Crystal record: Ti4PtAg (Cmmm)

Ti4PtAg was modelled from Zr4PdAg (Cmmm) by replacing Zr by Ti, then replacing Pd by Pt.

How was it computed?
We optimised the atoms and lattice with plane-wave r2SCAN, keeping the symmetry. For comparison we relaxed it with the hybrid HSE06, PBEsol and the hybrid HISS+SOC.

Computing times, on virtual CPUs of a shared AMD EPYC server
Method | k-points | One run
r2SCAN | 9×9×9 | 61 s on 1 CPU
PBEsol | 9×9×9 | 42 s on 1 CPU
r2SCAN+rVV10 | 9×9×9 | 45 s on 1 CPU
HSE06 | 7×7×7 | 55 s on 4 CPUs
HISS+SOC | 7×7×7 | 2.5 min on 16 CPUs
One run is the wall time to compute the 6-atom cell from scratch, at fixed geometry with those k-points, plus any analysis of its bands, orbitals and charges, which differs between methods.

HSE06 tends to make a metal's bands too wide and its moments too large, so a GGA is often nearer to measurement. HISS+SOC tends to make a metal's bands too wide and its moments too large, so a GGA is often nearer to measurement. HISS is a doubly range-separated hybrid on PBE, with exact exchange only at middle range. The density of states is a broadened average over interpolated bands, and can be 20% or more from the value at the Fermi level itself.

Where are the atoms?
The crystal is orthorhombic (Cmmm). Its primitive cell in fractional coordinates:
a, b, c = 5.556, 5.556, 4.39 Å; α, β, γ = 90°, 90°, 133.45°
Ti 0.6665 0.3335 0
Ti 0.3335 0.6665 0
Ti 0.8345 0.1655 0.5
Ti 0.1655 0.8345 0.5
Pt 0 0 0
Ag 0.5 0.5 0.5

What does the calculation predict?
Property | r2SCAN | HSE06 | PBEsol | HISS+SOC
Formation energy (eV/atom) | −0.378 | −0.382 | −0.366 | n/a
Volume per atom (Å³) | 16.40 | 16.40 | 15.99 | 16.24
Bulk modulus (GPa) | n/a | 152 | 153 | n/a
Density of states at E_F (states/eV per atom) | 0.74 | 0.50 | 0.80 | 0.46
Shear modulus (GPa) | n/a | 52 | 56 | n/a
Debye temperature from elasticity (K) | n/a | 329 | 340 | n/a
Highest phonon at Γ (cm⁻¹) | 311 | 321 | 310 | n/a

It has no band gap in r2SCAN, and the states at the Fermi level are mainly Ti d. It has none in HSE06 or HISS+SOC either. The machine-learned potential SevenNet-0 disagrees on the shear modulus, giving 21 GPa. The force field EAM has no result, as it relaxes the crystal to another structure.

What is known of its stability?
At 0 K, r2SCAN finds no imaginary vibration at the zone centre, though the machine-learned potential SevenNet-0 finds a vibration that is very soft or unstable.